Relaxed structures: WMoO6

Hydrostatic pressure was applied to WMoO6. The atoms and the lattice relaxed at each pressure.

WMoO6 (P4/mmm), unstable to distortion according to a learned potential, relaxed in r2SCAN (VASP):
{"group": "P4/mmm", "cell": {"a": 3.801, "c": 7.602}, "sites": [["Mo", "1b", 0, 0, 0.5], ["O", "2e", 0, 0.5, 0.5], ["O", "2f", 0, 0.5, 0], ["O", "2g", 0, 0, 0.2506], ["W", "1a", 0, 0, 0]]}

WMoO6 (P4/mmm), at 2.5 GPa, relaxed in r2SCAN (VASP):
{"group": "P4/mmm", "cell": {"a": 3.788, "c": 7.576}, "sites": [["Mo", "1b", 0, 0, 0.5], ["O", "2e", 0, 0.5, 0.5], ["O", "2f", 0, 0.5, 0], ["O", "2g", 0, 0, 0.2506], ["W", "1a", 0, 0, 0]]}

WMoO6 (P4/mmm), at 5 GPa, relaxed in r2SCAN (VASP):
{"group": "P4/mmm", "cell": {"a": 3.776, "c": 7.552}, "sites": [["Mo", "1b", 0, 0, 0.5], ["O", "2e", 0, 0.5, 0.5], ["O", "2f", 0, 0.5, 0], ["O", "2g", 0, 0, 0.2507], ["W", "1a", 0, 0, 0]]}

WMoO6 (P4/mmm), at 7.5 GPa, relaxed in r2SCAN (VASP):
{"group": "P4/mmm", "cell": {"a": 3.764, "c": 7.528}, "sites": [["Mo", "1b", 0, 0, 0.5], ["O", "2e", 0, 0.5, 0.5], ["O", "2f", 0, 0.5, 0], ["O", "2g", 0, 0, 0.2507], ["W", "1a", 0, 0, 0]]}
